Crystal record: Sr2OsZnO6 (C2/m)

Sr2OsZnO6 was derived from Sr2RuZnO6 (C2/m) by replacing Ru by Os.

Structure relaxed by r2SCAN in the program VASP. Relaxed separately: the machine-learned potential CHGNet 0.3.0.

Computing times, on virtual CPUs of a shared Intel Xeon server
Method | k-points | One run
r2SCAN (VASP) | 8×8×8 | 8.5 min on 16 CPUs
HSE06 (VASP) | 4×4×4 | 78 min on 16 CPUs
CHGNet 0.3.0 | n/a | under 1 s on 1 CPU
One run is the wall time to compute the 10-atom cell from scratch, at fixed geometry with those k-points, plus any analysis of its bands, orbitals and charges, which differs between methods.

r2SCAN tends to overstate a metal's moments. r2SCAN often misses the gap of magnetic compounds like this one. The density of states is a broadened average over interpolated bands, and can be 20% or more from the value at the Fermi level itself. Bulk Sr2OsZnO6 was computed with parallel spins. At its relaxed geometry under PBEsol, one antiparallel start ends about 25 meV per magnetic atom higher, and no other order was tried.

The crystal is monoclinic (C2/m). Its primitive cell in POSCAR format:
Sr2OsZnO6
1.0
4.8444 -2.7921 0.0023
4.8444 2.7921 0.0023
-3.2893 0 4.6005
O Zn Sr Os
6 1 2 1
Direct
0.259 0.259 0.2031
0.741 0.741 0.7969
0.7723 0.2871 0.2899
0.2277 0.7129 0.7101
0.7129 0.2277 0.7101
0.2871 0.7723 0.2899
0 0 0
0.2502 0.2502 0.7474
0.7498 0.7498 0.2526
0.5 0.5 0.5

Property | Method and value
Formation energy (eV/atom) | r2SCAN gives −2.154
Spin moment per atom (μB) | r2SCAN gives 0.20
Volume per atom (Å³) | r2SCAN gives 12.45, CHGNet 0.3.0 gives 12.82
Bulk modulus (GPa) | CHGNet 0.3.0 gives 128
Density of states at E_F (states/eV per atom) | r2SCAN gives 0.40

It has no band gap in r2SCAN, and the states at the Fermi level are mainly Os d and O p.

At 0 K, CHGNet 0.3.0 finds it unstable, with imaginary vibration in a supercell of 80 atoms (down to 45i cm⁻¹).